Sn5Ge2Pb3 (R3m)

Sn5Ge2Pb3 was modelled from Sn5Ge2Si3 (R3m; itself made from Si by substitution) by replacing Si by Pb.

Structure relaxed by r2SCAN in the program VASP. Relaxed separately: the machine-learned potential MACE-MPA-0.

Computing times, on virtual CPUs of a shared Intel Xeon server
Method | k-points | One run
r2SCAN (VASP) | 7×7×7 | 4.4 min on 8 CPUs
rSCAN (VASP) | 7×7×7 | 19 min on 8 CPUs
MACE-MPA-0 | n/a | under 1 s on 1 CPU
One run is the wall time to compute the 10-atom cell from scratch, at fixed geometry with those k-points, plus any analysis of its bands, orbitals and charges, which differs between methods.

The density of states is a broadened average over interpolated bands, and can be 20% or more from the value at the Fermi level itself.

{"space_group": "R3m (No. 160, hexagonal axes)", "abc_angstrom": [4.601, 4.601, 56.948], "angles": [90, 90, 120], "sites": [["Pb", "3a", 0, 0, 0.5451], ["Pb", "3a", 0, 0, 0.7537], ["Pb", "3a", 0, 0, 0.7014], ["Ge", "3a", 0, 0, 0.1534], ["Ge", "3a", 0, 0, 0.4968], ["Sn", "3a", 0, 0, 0.9478], ["Sn", "3a", 0, 0, 0.2986], ["Sn", "3a", 0, 0, 0.8981], ["Sn", "3a", 0, 0, 0.1066], ["Sn", "3a", 0, 0, 0.3485]]}

Formation energy (eV/atom): r2SCAN gives 0.166, MACE-MPA-0 gives 0.172
Volume per atom (Å³): r2SCAN gives 34.81, MACE-MPA-0 gives 35.18
Bulk modulus (GPa): MACE-MPA-0 gives 34
Density of states at E_F (states/eV per atom): r2SCAN gives 0.22

It has no band gap in r2SCAN, and the states at the Fermi level are mainly Sn p, Pb p and Ge p. With 10×10×10 k-points in place of 7×7×7, r2SCAN gives a density of states at E_F of 0.18 states/eV per atom.

At 0 K, MACE-MPA-0 finds no imaginary vibration in a supercell of 40 atoms. In r2SCAN it is unstable against its elements.